VCrPt4 (Pmmm)

This crystal was built from VMoPt4 (Pmmm) by replacing Mo by Cr.

Structure relaxed by r2SCAN in our DFT code. Also run on that structure: PBEsol+SOC (VASP). Relaxed separately: the hybrid HSE06 (our DFT code) and PBEsol (our DFT code).

Computing times, on virtual CPUs of a shared AMD EPYC server
Method | k-points | One run
r2SCAN (our DFT code) | 14×10×5 | 2.5 min on 1 CPU
PBEsol (our DFT code) | 14×10×5 | 83 s on 1 CPU
PBEsol+SOC (VASP) | 14×10×5 | not given
v2-sregTM (VASP) | 14×10×5 | not given
r2SCAN (our DFT code, second run) | 14×10×5 | 1.8 min on 1 CPU
HSE06 (our DFT code) | 11×8×4 | 79 s on 8 CPUs
PBEsol+DMFT (w2dynamics) | 12×10×4 | not given
One run is the wall time to compute the 6-atom cell from scratch, at fixed geometry with those k-points, plus any analysis of its bands, orbitals and charges, which differs between methods. DMFT's k-points and times are for primitive cells, which can have fewer atoms, and one run covers its bands and all the iterations of its loop.

r2SCAN tends to overstate a metal's moments. HSE06 tends to make a metal's bands too wide and its moments too large, so a GGA is often nearer to measurement. The density of states is a broadened average over interpolated bands, and can be 20% or more from the value at the Fermi level itself. The spins were started parallel, and another order may lie lower.

Property | Method and value
Formation energy (eV/atom) | PBEsol gives −0.392
Spin moment per atom (μB) | HSE06 gives 0.75, PBEsol gives 0.13, PBEsol+SOC gives 0.24
Volume per atom (Å³) | PBEsol gives 13.99
Bulk modulus (GPa) | PBEsol gives 266
Density of states at E_F (states/eV per atom) | HSE06 gives 0.55, PBEsol gives 0.77, PBEsol+SOC gives 0.86
Shear modulus (GPa) | PBEsol gives 137
Debye temperature from elasticity (K) | PBEsol gives 385
Highest phonon at Γ (cm⁻¹) | PBEsol gives 251

The machine-learned potential SevenNet-l3i5 disagrees on the shear modulus, giving 67 GPa. Dynamical mean-field theory (PBEsol+DMFT in w2dynamics; U = 4.5 eV and J = 0.7 eV on Cr d; U = 4.9 eV and J = 0.64 eV on V d) describes the paramagnet at 600 K. Such results depend on U and J. The paramagnet is a bad metal, in which d electrons of Cr scatter too strongly to form quasiparticles, so it has no mass enhancement. It has unscreened d moments of up to 2.6 μB.

At 0 K, r2SCAN finds no imaginary vibration at the zone centre, though the machine-learned potential SevenNet-l3i5 finds it unstable, with imaginary vibration in a supercell of 48 atoms (down to 85i cm⁻¹).

Orthorhombic, Pmmm (No. 47), with a = 2.770 Å, b = 3.768 Å, c = 8.397 Å
V 1a (0, 0, 0)
Cr 1h (1/2, 1/2, 1/2)
Pt 2q (0, 0, 0.338), 2t (1/2, 1/2, 0.160)